Relaxed structures from a DFT study of interstitial N in TiO2 (I41/amd)

They can include metastable forms and reference structures, such as a clean host or a free molecule. Learned potentials proposed many of the starting structures, and made any amorphous part.

A periodic cell (NO48Ti24, charge +4, net moment 1 μB), relaxed in HSE06:
73
Lattice="0 0 9.58 -7.5551 7.5551 0 -9.4438 -1.8888 4.79" pbc="T T T"
Ti -3.861 2.757 1.17
Ti -7.509 6.418 1.214
O -5.698 2.866 1.625
O -9.393 6.749 1.564
O -11.296 6.593 3.118
O -7.571 2.75 3.185
O -3.792 2.826 3.163
O -7.546 6.609 3.165
Ti -5.659 -0.954 3.413
Ti -9.473 2.893 3.558
Ti -5.678 2.861 3.565
Ti -9.419 6.65 3.557
O -1.855 0.969 3.99
O -9.423 4.724 3.98
O -5.695 4.687 4.04
O -9.543 0.877 4.084
O -5.572 0.867 4.062
O -13.187 4.812 4.105
O -9.42 6.64 5.53
O -13.138 2.78 5.573
O -9.542 2.901 5.592
O -5.668 2.863 5.607
O -8.731 -0.937 5.712
O -6.401 -0.924 5.721
Ti -1.871 0.976 5.942
Ti -5.48 1.135 5.949
Ti -9.682 1.17 5.96
Ti -13.235 4.512 6.007
Ti -9.492 4.839 5.984
Ti -5.696 4.781 6.035
N -7.573 -0.464 6.083
O -7.577 0.858 6.113
O -11.394 0.833 6.374
O -3.753 0.853 6.354
O -15.106 4.426 6.447
O -7.575 4.73 6.415
O -11.377 4.861 6.382
O -9.398 0.993 7.872
O -5.741 0.967 7.865
O -1.919 0.965 7.934
O -9.469 4.761 7.935
O -13.234 4.699 7.977
O -5.687 4.805 7.984
Ti -7.598 4.731 8.34
Ti -3.786 0.924 8.377
Ti -11.374 0.965 8.399
Ti -15.109 4.671 8.381
Ti -11.36 4.742 8.366
Ti -7.574 0.98 8.494
O -7.551 -0.957 8.787
O -11.328 2.841 8.783
O -3.837 2.845 8.771
O -7.556 2.866 8.793
O -11.343 6.623 8.778
O -7.597 6.704 8.885
O -3.85 0.937 10.318
O -11.377 0.955 10.339
O -7.568 0.951 10.338
O -11.292 4.733 10.348
O -15.137 4.714 10.368
O -7.654 4.683 10.374
Ti -7.527 -0.994 10.718
Ti -11.229 6.586 10.748
Ti -7.601 2.813 10.803
Ti -11.36 2.859 10.757
O -5.656 -0.966 11.148
O -9.446 -0.926 11.164
O -9.463 2.809 11.208
O -13.234 2.867 11.204
O -7.552 -0.915 12.683
O -11.35 2.85 12.745
Ti -9.446 -0.928 13.021
Ti -13.216 2.823 13.138

A periodic cell (NO48Ti24, charge +3), relaxed in HSE06:
73
Lattice="0 0 9.58 -7.5551 7.5551 0 -9.4438 -1.8888 4.79" pbc="T T T"
Ti -3.907 2.854 1.163
Ti -7.545 6.398 1.245
O -5.713 2.874 1.627
O -9.412 6.72 1.581
O -11.308 6.606 3.125
O -7.592 2.776 3.186
O -3.803 2.839 3.193
O -7.551 6.571 3.186
Ti -5.621 -0.965 3.573
Ti -5.71 2.825 3.617
Ti -9.482 2.907 3.553
Ti -9.435 6.644 3.553
O -5.622 0.935 3.975
O -1.84 0.981 3.981
O -13.254 4.722 3.998
O -9.449 4.742 3.977
O -5.672 4.699 4.036
O -9.548 0.87 4.107
O -5.461 -0.961 5.533
O -13.195 2.826 5.547
O -9.485 6.655 5.537
O -5.773 2.8 5.579
O -9.432 2.931 5.572
O -9.119 -0.847 5.944
N -7.887 -0.63 5.872
Ti -5.448 0.924 5.915
Ti -1.861 0.99 5.929
O -7.636 0.588 5.979
Ti -9.732 1.233 5.988
Ti -13.197 4.7 5.98
Ti -5.681 4.682 6
Ti -9.464 4.847 6
O -11.435 0.948 6.391
O -3.727 1.034 6.373
O -15.093 4.551 6.431
O -11.321 4.682 6.409
O -7.571 4.772 6.421
O -5.796 0.935 7.813
O -1.92 0.941 7.946
O -9.362 1.044 7.851
O -13.218 4.748 7.959
O -5.694 4.749 7.971
O -9.444 4.807 7.964
Ti -11.425 0.984 8.409
Ti -3.784 0.958 8.393
Ti -15.09 4.676 8.38
Ti -11.344 4.741 8.374
Ti -7.568 4.729 8.352
Ti -7.573 0.953 8.542
O -7.573 -0.963 8.8
O -3.863 2.833 8.785
O -11.334 2.854 8.79
O -7.553 2.863 8.807
O -11.365 6.64 8.774
O -7.544 6.729 8.92
O -11.327 0.967 10.333
O -3.827 0.963 10.327
O -7.562 0.941 10.368
O -15.098 4.697 10.38
O -11.308 4.74 10.354
O -7.637 4.676 10.381
Ti -11.296 6.627 10.745
Ti -7.453 -1.049 10.767
Ti -7.599 2.803 10.81
Ti -11.375 2.88 10.769
O -5.642 -0.955 11.157
O -9.444 -0.942 11.167
O -13.239 2.809 11.182
O -9.467 2.826 11.206
O -7.539 -0.923 12.729
O -11.354 2.838 12.749
Ti -9.462 -0.929 12.992
Ti -13.242 2.849 13.162

A periodic cell (NO48Ti24, charge +2, net moment 1 μB), relaxed in HSE06:
73
Lattice="0 0 9.58 -7.5551 7.5551 0 -9.4438 -1.8888 4.79" pbc="T T T"
Ti -3.88 2.858 1.173
Ti -7.56 6.447 1.233
O -5.709 2.876 1.611
O -9.421 6.709 1.591
O -11.32 6.604 3.135
O -7.582 2.802 3.162
O -3.801 2.832 3.176
O -7.56 6.567 3.188
Ti -5.631 -0.949 3.587
Ti -5.699 2.827 3.602
Ti -9.462 2.875 3.555
Ti -9.442 6.638 3.572
O -5.649 0.939 3.984
O -1.854 0.97 4.002
O -13.281 4.731 4.007
O -9.456 4.738 3.995
O -5.658 4.7 4.028
O -9.53 0.919 4.059
O -5.42 -0.948 5.544
O -13.18 2.833 5.551
O -5.758 2.807 5.578
O -9.418 2.897 5.574
O -9.492 6.649 5.555
O -9.205 -0.861 5.825
N -7.852 -0.666 5.811
Ti -5.501 0.932 5.945
Ti -1.863 0.983 5.968
Ti -9.674 1.168 5.995
Ti -13.212 4.718 5.982
Ti -5.682 4.696 5.994
Ti -9.468 4.816 5.992
O -7.633 0.637 6.16
O -11.404 0.937 6.386
O -3.743 1.043 6.393
O -15.107 4.514 6.425
O -11.326 4.663 6.41
O -7.572 4.773 6.409
O -5.742 0.945 7.863
O -9.429 1.06 7.907
O -1.9 0.943 7.967
O -5.688 4.737 7.964
O -13.224 4.778 7.953
O -9.447 4.785 7.962
Ti -7.565 4.729 8.349
Ti -11.389 0.969 8.412
Ti -3.776 0.962 8.397
Ti -15.103 4.684 8.367
Ti -11.341 4.737 8.372
Ti -7.579 0.932 8.464
O -7.592 -0.957 8.779
O -7.55 2.85 8.781
O -3.836 2.841 8.788
O -11.369 2.854 8.794
O -11.349 6.636 8.78
O -7.536 6.689 8.884
O -7.562 0.936 10.324
O -11.326 0.964 10.343
O -3.823 0.966 10.338
O -15.103 4.707 10.361
O -11.306 4.741 10.356
O -7.654 4.69 10.36
Ti -11.313 6.63 10.748
Ti -7.477 -1.021 10.758
Ti -7.596 2.808 10.772
Ti -11.369 2.875 10.771
O -9.444 -0.938 11.199
O -5.647 -0.949 11.159
O -13.238 2.819 11.184
O -9.463 2.815 11.196
O -7.54 -0.922 12.693
O -11.352 2.86 12.748
Ti -9.431 -0.921 13.063
Ti -13.235 2.849 13.167

A periodic cell (NO48Ti24, charge +1), relaxed in HSE06:
73
Lattice="0 0 9.58 -7.5551 7.5551 0 -9.4438 -1.8888 4.79" pbc="T T T"
Ti -3.775 2.892 1.223
Ti -7.559 6.609 1.215
O -5.657 2.859 1.615
O -9.383 6.851 1.79
O -7.547 2.812 3.158
O -3.764 2.804 3.166
O -7.492 6.556 3.227
O -11.33 6.641 3.279
Ti -5.729 -0.907 3.634
Ti -9.438 2.813 3.57
Ti -5.673 2.848 3.597
Ti -9.359 6.597 3.644
O -9.461 0.927 3.987
O -5.691 0.962 4.039
O -13.224 4.736 3.988
O -9.406 4.717 3.965
O -5.639 4.713 4.015
O -1.837 0.957 4.07
O -13.237 2.831 5.54
O -9.395 2.81 5.516
O -9.405 -0.937 5.565
O -5.689 -0.937 5.596
O -5.642 2.845 5.583
O -9.428 6.598 5.618
Ti -9.351 4.678 5.934
Ti -9.414 0.93 5.974
Ti -1.878 0.886 6.025
Ti -5.663 0.972 5.999
Ti -13.272 4.742 5.956
Ti -5.631 4.739 5.968
O -11.318 4.698 6.304
O -11.316 0.963 6.416
O -7.544 0.973 6.418
O -3.774 0.968 6.412
O -15.13 4.753 6.38
O -7.493 4.792 6.353
O -9.367 4.463 7.801
O -13.23 4.592 7.878
O -9.43 0.939 7.965
O -5.648 0.918 7.979
O -1.914 0.873 8
O -5.65 4.723 7.955
Ti -11.317 4.537 8.149
Ti -11.304 0.89 8.363
Ti -7.545 0.949 8.396
Ti -3.785 1.07 8.365
Ti -15.074 4.733 8.392
Ti -7.539 4.714 8.361
O -7.51 -0.939 8.803
O -11.318 2.801 8.833
O -7.467 2.834 8.81
O -3.763 2.849 8.762
O -11.522 6.449 8.768
O -7.61 6.585 8.81
N -10.594 5.681 9.577
O -3.77 0.984 10.33
O -11.331 0.938 10.412
O -7.611 0.956 10.362
O -15.043 4.75 10.355
O -7.605 4.736 10.361
O -11.51 4.904 10.383
Ti -7.55 -0.928 10.789
Ti -11.317 2.708 10.797
Ti -7.545 2.846 10.769
Ti -3.781 -0.75 11.015
O -9.446 -0.942 11.216
O -13.188 2.885 11.186
O -9.455 2.887 11.165
O -5.697 -0.778 11.278
O -7.579 -0.991 12.787
O -11.322 2.818 12.751
Ti -13.22 2.889 13.148
Ti -9.457 -0.962 13.187

A periodic cell (NO48Ti24, net moment 1 μB), relaxed in HSE06:
73
Lattice="0 0 9.58 -7.5551 7.5551 0 -9.4438 -1.8888 4.79" pbc="T T T"
Ti -3.759 2.808 1.225
Ti -7.545 6.604 1.199
O -5.646 2.82 1.626
O -9.418 6.601 1.678
O -7.535 2.817 3.183
O -3.76 2.822 3.19
O -11.317 6.594 3.222
O -7.524 6.604 3.197
Ti -5.716 -0.947 3.648
Ti -9.419 2.82 3.605
Ti -5.654 2.827 3.604
Ti -9.365 6.593 3.644
O -9.373 0.95 4.029
O -5.657 0.932 4.026
O -1.858 0.941 4.025
O -13.2 4.704 4.028
O -9.402 4.713 4.024
O -5.689 4.696 4.03
O -9.462 -0.954 5.565
O -5.685 -0.957 5.607
O -13.211 2.811 5.581
O -9.452 2.823 5.577
O -5.635 2.825 5.578
O -9.409 6.604 5.603
Ti -9.425 0.935 5.997
Ti -5.662 0.949 6.008
Ti -1.858 0.957 6.007
Ti -13.219 4.689 6.007
Ti -9.411 4.7 6.009
Ti -5.646 4.711 5.998
O -11.319 0.929 6.422
O -7.554 0.923 6.404
O -3.761 0.885 6.434
O -15.113 4.745 6.398
O -7.518 4.737 6.403
O -11.319 4.771 6.433
O -5.688 1.12 7.936
O -1.829 1.135 7.93
O -13.242 4.5 7.935
O -9.381 4.515 7.929
O -9.424 0.927 7.977
O -5.645 4.698 7.98
Ti -11.304 0.921 8.397
Ti -7.529 0.948 8.393
Ti -3.766 0.988 8.384
Ti -15.07 4.698 8.39
Ti -11.309 4.657 8.382
Ti -7.546 4.7 8.392
O -12.034 6.597 8.687
N -10.705 6.603 8.657
O -7.456 -0.956 8.797
O -11.278 2.818 8.83
O -7.533 2.822 8.84
O -3.732 2.827 8.832
O -7.612 6.599 8.794
O -11.33 0.947 10.371
O -7.549 0.927 10.372
O -3.78 0.89 10.37
O -15.069 4.712 10.357
O -7.535 4.721 10.371
O -11.336 4.758 10.37
Ti -7.534 -0.959 10.78
Ti -11.315 2.838 10.803
Ti -7.539 2.822 10.789
Ti -11.323 6.6 10.956
O -9.408 -0.974 11.183
O -13.198 2.836 11.211
O -9.427 2.841 11.205
O -5.667 -0.944 11.266
O -7.556 -0.973 12.782
O -11.309 2.823 12.766
Ti -9.452 -0.941 13.18
Ti -13.21 2.834 13.189

A periodic cell (NO48Ti24, charge -1), relaxed in HSE06:
73
Lattice="0 0 9.58 -7.5551 7.5551 0 -9.4438 -1.8888 4.79" pbc="T T T"
Ti -3.76 2.807 1.202
Ti -7.557 6.608 1.209
O -5.653 2.843 1.628
O -9.397 6.604 1.675
O -7.537 2.816 3.184
O -3.76 2.833 3.19
O -11.309 6.595 3.192
O -7.521 6.604 3.192
Ti -5.643 -0.964 3.612
Ti -9.427 2.829 3.603
Ti -5.646 2.818 3.601
Ti -9.425 6.61 3.605
O -9.379 0.95 4.028
O -5.644 0.935 4.021
O -1.866 0.938 4.019
O -13.19 4.707 4.02
O -9.412 4.712 4.023
O -5.685 4.697 4.031
O -9.456 -0.951 5.566
O -5.678 -0.955 5.604
O -13.204 2.824 5.57
O -9.453 2.827 5.579
O -5.636 2.82 5.578
O -9.403 6.603 5.599
Ti -9.428 0.939 5.996
Ti -5.658 0.935 6.004
Ti -1.855 0.944 6
Ti -13.224 4.7 6.001
Ti -9.416 4.716 6.003
Ti -5.644 4.707 5.996
O -11.316 0.941 6.416
O -7.552 0.924 6.401
O -3.76 0.855 6.438
O -15.106 4.74 6.396
O -7.52 4.731 6.402
O -11.315 4.797 6.439
O -5.684 1.094 7.934
O -1.832 1.104 7.934
O -13.238 4.527 7.933
O -9.383 4.547 7.934
O -9.421 0.925 7.972
O -5.647 4.705 7.98
Ti -7.521 0.943 8.39
Ti -3.746 0.895 8.391
Ti -11.309 0.951 8.395
Ti -15.08 4.7 8.384
Ti -11.304 4.745 8.391
Ti -7.545 4.706 8.392
O -7.466 -0.955 8.798
O -11.269 2.824 8.816
O -7.534 2.822 8.834
O -3.731 2.821 8.818
O -7.607 6.6 8.793
O -12.11 6.6 8.882
N -10.678 6.597 8.851
O -11.335 0.935 10.359
O -7.541 0.931 10.37
O -3.803 0.955 10.399
O -15.067 4.71 10.36
O -11.366 4.691 10.398
O -7.538 4.719 10.366
Ti -7.522 -0.962 10.791
Ti -11.318 2.839 10.781
Ti -7.539 2.822 10.789
Ti -11.323 6.599 10.766
O -9.412 -0.97 11.184
O -13.205 2.807 11.209
O -9.424 2.832 11.204
O -5.685 -0.944 11.27
O -7.553 -0.973 12.781
O -11.308 2.815 12.765
Ti -9.429 -0.942 13.176
Ti -13.202 2.803 13.188

A periodic cell (NO48Ti24, charge -3), relaxed in HSE06:
73
Lattice="0 0 9.58 -7.5551 7.5551 0 -9.4438 -1.8888 4.79" pbc="T T T"
Ti -3.893 2.829 1.227
Ti -7.466 6.592 1.247
O -5.69 2.772 1.611
O -9.434 6.585 1.576
O -7.635 2.908 3.1
O -3.824 2.787 3.169
O -7.546 6.613 3.187
O -11.357 6.658 3.17
Ti -5.786 2.828 3.519
Ti -9.411 6.668 3.513
Ti -5.68 -0.986 3.614
Ti -9.497 2.815 3.615
O -9.49 4.741 3.938
O -9.451 0.938 4.036
O -5.746 0.93 4.017
O -1.846 0.981 3.95
O -13.216 4.729 4.037
O -5.679 4.697 4.002
O -9.498 6.668 5.423
O -5.545 -0.967 5.589
O -9.451 -0.907 5.614
O -13.295 2.839 5.612
O -9.428 2.829 5.566
O -5.674 2.804 5.569
Ti -9.461 4.777 5.875
Ti -9.453 0.959 6.029
Ti -5.643 0.956 5.975
Ti -1.9 0.963 5.965
Ti -5.73 4.7 6.032
Ti -13.124 4.725 6.125
O -7.525 0.922 6.412
O -11.335 0.981 6.417
O -3.757 0.954 6.411
O -7.593 4.565 6.371
O -15.045 4.835 6.447
O -11.242 4.519 6.508
O -9.37 5.548 7.59
O -5.611 0.797 7.952
O -9.428 1.033 7.98
O -1.89 0.957 7.973
O -13.222 4.731 8.007
O -5.688 4.801 7.95
Ti -11.368 0.987 8.346
Ti -3.753 0.901 8.424
Ti -7.488 0.978 8.383
Ti -15.001 4.706 8.418
Ti -7.78 4.782 8.375
Ti -10.767 4.647 8.555
O -7.215 2.753 8.732
O -7.543 -0.954 8.846
O -11.473 2.795 8.834
O -3.848 2.818 8.82
O -11.269 6.589 8.887
O -7.515 6.666 8.876
N -9.187 3.917 9.238
O -7.674 0.96 10.348
O -11.392 0.906 10.354
O -3.777 0.939 10.381
O -15.133 4.693 10.392
O -11.391 4.692 10.487
O -7.291 4.785 10.471
Ti -7.882 2.967 10.554
Ti -7.595 -0.901 10.766
Ti -11.446 2.814 10.805
Ti -11.362 6.59 10.797
O -9.466 -0.97 11.212
O -5.705 -0.924 11.202
O -13.269 2.751 11.224
O -9.593 2.613 11.299
O -7.572 -0.944 12.776
O -11.409 2.839 12.818
Ti -9.447 -0.946 13.219
Ti -13.314 2.833 13.225

A periodic cell (NO48Ti24, charge -2, net moment 1 μB), relaxed in HSE06:
73
Lattice="0 0 9.58 -7.5551 7.5551 0 -9.4438 -1.8888 4.79" pbc="T T T"
Ti -3.892 2.834 1.214
Ti -7.485 6.606 1.254
O -5.7 2.786 1.6
O -9.432 6.587 1.583
O -7.622 2.914 3.122
O -3.825 2.796 3.159
O -7.539 6.619 3.188
O -11.348 6.65 3.169
Ti -5.767 2.836 3.526
Ti -9.411 6.662 3.529
Ti -5.679 -0.967 3.61
Ti -9.487 2.809 3.635
O -5.733 0.943 4.011
O -1.864 0.974 3.959
O -13.223 4.735 4.034
O -9.479 4.741 3.952
O -5.659 4.711 4.002
O -9.461 0.932 4.054
O -9.465 6.661 5.462
O -5.571 -0.953 5.582
O -9.45 -0.924 5.608
O -13.286 2.838 5.596
O -9.425 2.836 5.593
O -5.684 2.819 5.567
Ti -9.443 4.77 5.876
Ti -9.459 0.946 6.028
Ti -5.653 0.965 5.974
Ti -1.899 0.967 5.966
Ti -5.705 4.707 6.027
Ti -13.152 4.733 6.081
O -7.536 0.917 6.407
O -11.341 0.971 6.411
O -3.763 0.959 6.404
O -7.578 4.628 6.388
O -11.273 4.569 6.471
O -15.042 4.819 6.455
O -9.413 5.367 7.68
O -5.624 0.846 7.949
O -1.889 0.928 7.965
O -9.437 1.009 7.983
O -13.178 4.737 8.008
O -5.672 4.778 7.951
Ti -11.374 0.975 8.338
Ti -3.764 0.923 8.405
Ti -7.51 0.961 8.374
Ti -14.989 4.708 8.415
Ti -7.715 4.771 8.405
Ti -10.98 4.685 8.488
O -7.305 2.782 8.711
O -7.537 -0.949 8.831
O -11.455 2.807 8.8
O -3.82 2.819 8.808
O -11.319 6.585 8.859
O -7.507 6.649 8.853
N -9.185 3.874 9.374
O -11.394 0.923 10.343
O -7.63 0.96 10.34
O -3.779 0.936 10.368
O -15.115 4.708 10.386
O -11.39 4.703 10.45
O -7.324 4.79 10.458
Ti -7.842 2.919 10.62
Ti -7.585 -0.909 10.767
Ti -11.401 2.811 10.801
Ti -11.364 6.605 10.799
O -9.459 -0.942 11.206
O -5.696 -0.921 11.204
O -13.242 2.769 11.213
O -9.565 2.53 11.346
O -7.57 -0.935 12.769
O -11.392 2.869 12.806
Ti -9.446 -0.95 13.206
Ti -13.288 2.841 13.21

A periodic cell (NO48Ti24, charge +5), relaxed in DD-RSH-CAM:
73
Lattice="0 0 9.58 -7.5551 7.5551 0 -9.4438 -1.8888 4.79" pbc="T T T"
Ti -3.885 2.73 1.171
Ti -7.506 6.359 1.232
O -5.708 2.837 1.642
O -9.381 6.711 1.565
O -11.29 6.6 3.081
O -7.581 2.747 3.189
O -3.814 2.806 3.173
O -7.542 6.618 3.157
Ti -5.625 -0.964 3.375
Ti -9.413 6.66 3.542
Ti -9.486 2.944 3.558
Ti -5.697 2.902 3.568
O -1.845 0.975 3.981
O -9.425 4.738 3.968
O -5.705 4.698 4.032
O -5.592 0.8 4.129
O -9.544 0.791 4.154
O -13.201 4.858 4.17
O -9.444 6.643 5.506
O -13.156 2.745 5.55
O -9.548 2.924 5.558
O -5.656 2.891 5.579
O -8.658 -0.908 5.903
O -6.481 -0.896 5.895
N -7.573 -0.372 5.921
Ti -1.865 0.975 5.912
O -7.58 0.866 5.986
Ti -9.741 1.217 5.973
Ti -5.432 1.188 5.958
Ti -13.23 4.446 6.022
Ti -5.693 4.801 6.035
Ti -9.491 4.852 5.991
O -11.43 0.877 6.407
O -3.735 0.89 6.367
O -7.571 4.739 6.426
O -11.372 4.817 6.396
O -15.099 4.409 6.455
O -9.349 1.012 7.82
O -5.778 0.979 7.818
O -1.913 0.939 7.909
O -9.456 4.781 7.927
O -13.229 4.692 7.966
O -5.684 4.809 7.973
Ti -7.59 4.699 8.335
Ti -3.753 0.908 8.373
Ti -11.418 0.973 8.407
Ti -15.103 4.685 8.373
Ti -11.354 4.737 8.361
Ti -7.573 0.988 8.536
O -7.546 -0.943 8.774
O -11.329 2.835 8.787
O -3.849 2.825 8.768
O -7.558 2.866 8.809
O -11.354 6.618 8.767
O -7.557 6.747 8.953
O -3.817 0.929 10.299
O -11.374 0.958 10.327
O -15.124 4.721 10.347
O -11.29 4.727 10.331
O -7.578 0.945 10.354
O -7.644 4.657 10.364
Ti -7.52 -1 10.723
Ti -11.212 6.574 10.726
Ti -7.612 2.802 10.826
Ti -11.358 2.858 10.756
O -5.647 -0.97 11.13
O -9.448 -0.939 11.145
O -9.469 2.813 11.222
O -13.233 2.868 11.217
O -7.546 -0.925 12.675
O -11.354 2.844 12.747
Ti -9.462 -0.948 12.982
Ti -13.221 2.779 13.129

A periodic cell (NO48Ti24, charge +4, net moment 1 μB), relaxed in DD-RSH-CAM:
73
Lattice="0 0 9.58 -7.5551 7.5551 0 -9.4438 -1.8888 4.79" pbc="T T T"
Ti -3.858 2.758 1.171
Ti -7.507 6.413 1.225
O -5.696 2.835 1.633
O -9.392 6.71 1.576
O -11.305 6.605 3.104
O -7.571 2.763 3.171
O -3.791 2.823 3.156
O -7.549 6.608 3.162
Ti -5.661 -0.952 3.416
Ti -9.473 2.903 3.551
Ti -5.677 2.866 3.56
Ti -9.425 6.648 3.555
O -1.855 0.967 3.996
O -9.436 4.729 3.989
O -5.688 4.69 4.043
O -9.545 0.868 4.096
O -5.58 0.864 4.082
O -13.184 4.819 4.119
O -9.447 6.641 5.521
O -13.177 2.781 5.558
O -9.511 2.899 5.573
O -5.688 2.864 5.589
O -8.719 -0.937 5.707
O -6.413 -0.922 5.718
Ti -1.875 0.973 5.94
Ti -5.485 1.145 5.957
Ti -9.678 1.178 5.961
Ti -13.245 4.509 6.012
Ti -9.492 4.837 5.984
Ti -5.694 4.783 6.031
N -7.572 -0.472 6.08
O -7.579 0.836 6.135
O -11.393 0.877 6.386
O -3.759 0.89 6.367
O -7.576 4.749 6.424
O -11.379 4.823 6.392
O -15.107 4.446 6.46
O -9.395 0.994 7.861
O -5.74 0.971 7.859
O -1.912 0.955 7.919
O -9.465 4.763 7.927
O -13.233 4.701 7.966
O -5.684 4.798 7.969
Ti -7.595 4.726 8.338
Ti -3.773 0.922 8.38
Ti -11.372 0.964 8.401
Ti -15.109 4.672 8.383
Ti -11.358 4.741 8.366
Ti -7.573 0.98 8.496
O -7.553 -0.953 8.795
O -11.333 2.84 8.793
O -3.828 2.84 8.78
O -7.566 2.862 8.798
O -11.35 6.622 8.782
O -7.597 6.706 8.903
O -3.816 0.939 10.31
O -11.361 0.955 10.329
O -7.576 0.95 10.331
O -11.305 4.734 10.336
O -15.125 4.716 10.357
O -7.616 4.682 10.36
Ti -7.531 -0.992 10.719
Ti -11.236 6.588 10.745
Ti -7.598 2.815 10.801
Ti -11.358 2.858 10.755
O -5.658 -0.957 11.159
O -9.447 -0.937 11.172
O -9.461 2.825 11.212
O -13.233 2.856 11.212
O -7.553 -0.919 12.673
O -11.349 2.849 12.737
Ti -9.443 -0.935 13.022
Ti -13.217 2.812 13.137

A periodic cell (NO48Ti24, charge +3), relaxed in DD-RSH-CAM:
73
Lattice="0 0 9.58 -7.5551 7.5551 0 -9.4438 -1.8888 4.79" pbc="T T T"
Ti -3.903 2.852 1.165
Ti -7.543 6.396 1.249
O -5.709 2.853 1.636
O -9.412 6.691 1.594
O -11.31 6.613 3.119
O -7.593 2.789 3.179
O -3.805 2.839 3.182
O -7.551 6.573 3.177
Ti -5.619 -0.965 3.572
Ti -5.707 2.825 3.616
Ti -9.484 2.913 3.551
Ti -9.435 6.642 3.554
O -5.625 0.936 3.984
O -1.85 0.981 3.988
O -13.241 4.722 4.007
O -9.45 4.744 3.988
O -5.675 4.7 4.044
O -9.549 0.868 4.115
O -5.483 -0.958 5.522
O -13.214 2.826 5.541
O -9.465 6.651 5.529
O -5.744 2.801 5.567
O -9.454 2.932 5.559
O -9.114 -0.84 5.933
N -7.895 -0.62 5.868
Ti -5.447 0.922 5.911
Ti -1.865 0.985 5.928
O -7.642 0.582 5.984
Ti -9.735 1.235 5.987
Ti -13.195 4.698 5.98
Ti -5.677 4.688 5.997
Ti -9.461 4.843 5.999
O -11.435 0.966 6.404
O -3.727 1.003 6.381
O -15.095 4.575 6.442
O -11.322 4.703 6.416
O -7.569 4.756 6.431
O -5.8 0.944 7.803
O -9.357 1.044 7.84
O -1.918 0.946 7.932
O -13.218 4.736 7.95
O -5.694 4.746 7.96
O -9.443 4.794 7.954
Ti -11.431 0.986 8.411
Ti -3.777 0.957 8.392
Ti -15.09 4.675 8.382
Ti -11.346 4.742 8.373
Ti -7.568 4.721 8.354
Ti -7.572 0.952 8.54
O -7.568 -0.961 8.812
O -3.852 2.832 8.795
O -11.338 2.852 8.802
O -7.558 2.861 8.822
O -11.362 6.639 8.785
O -7.553 6.732 8.929
O -11.337 0.966 10.326
O -3.812 0.96 10.317
O -11.316 4.74 10.34
O -7.563 0.943 10.361
O -15.099 4.699 10.37
O -7.607 4.676 10.372
Ti -11.301 6.623 10.747
Ti -7.459 -1.043 10.768
Ti -7.594 2.806 10.812
Ti -11.376 2.879 10.769
O -5.644 -0.956 11.168
O -9.446 -0.941 11.175
O -13.239 2.818 11.196
O -9.466 2.835 11.213
O -7.541 -0.928 12.719
O -11.353 2.842 12.737
Ti -9.461 -0.93 12.994
Ti -13.242 2.85 13.162

A periodic cell (NO48Ti24, charge +2, net moment 1 μB), relaxed in DD-RSH-CAM:
73
Lattice="0 0 9.58 -7.5551 7.5551 0 -9.4438 -1.8888 4.79" pbc="T T T"
Ti -3.877 2.853 1.175
Ti -7.554 6.448 1.233
O -5.704 2.854 1.621
O -9.421 6.683 1.602
O -11.32 6.613 3.127
O -7.583 2.805 3.157
O -3.802 2.833 3.166
O -7.558 6.576 3.177
Ti -5.631 -0.951 3.584
Ti -5.698 2.826 3.603
Ti -9.466 2.878 3.555
Ti -9.44 6.635 3.57
O -5.652 0.938 3.995
O -1.862 0.97 4.008
O -13.26 4.73 4.015
O -9.451 4.739 4.004
O -5.67 4.702 4.037
O -9.526 0.925 4.064
O -5.447 -0.95 5.532
O -13.2 2.831 5.543
O -9.469 6.643 5.545
O -5.735 2.809 5.565
O -9.437 2.898 5.564
O -9.201 -0.85 5.807
N -7.861 -0.648 5.812
Ti -5.501 0.929 5.942
Ti -1.866 0.977 5.963
Ti -9.673 1.166 5.993
Ti -13.205 4.711 5.981
Ti -5.676 4.699 5.993
Ti -9.462 4.812 5.991
O -7.64 0.641 6.173
O -11.406 0.951 6.397
O -3.743 1.012 6.396
O -15.104 4.547 6.437
O -11.324 4.686 6.417
O -7.568 4.756 6.423
O -9.434 1.049 7.901
O -5.75 0.953 7.854
O -13.223 4.756 7.945
O -1.905 0.951 7.953
O -5.689 4.739 7.955
O -9.447 4.778 7.952
Ti -11.392 0.972 8.411
Ti -3.779 0.962 8.392
Ti -15.102 4.684 8.37
Ti -11.343 4.738 8.374
Ti -7.567 4.728 8.355
Ti -7.585 0.93 8.463
O -7.582 -0.958 8.792
O -3.83 2.841 8.798
O -11.361 2.854 8.807
O -7.56 2.853 8.796
O -11.351 6.636 8.791
O -7.549 6.695 8.893
O -7.567 0.938 10.316
O -11.335 0.962 10.334
O -3.809 0.962 10.325
O -11.317 4.74 10.344
O -15.105 4.709 10.355
O -7.616 4.691 10.358
Ti -7.48 -1.018 10.762
Ti -7.589 2.808 10.775
Ti -11.37 2.874 10.771
Ti -11.315 6.624 10.751
O -9.448 -0.934 11.208
O -5.648 -0.948 11.168
O -13.238 2.826 11.195
O -9.461 2.828 11.205
O -7.541 -0.929 12.688
O -11.352 2.857 12.735
Ti -9.435 -0.916 13.062
Ti -13.236 2.851 13.165
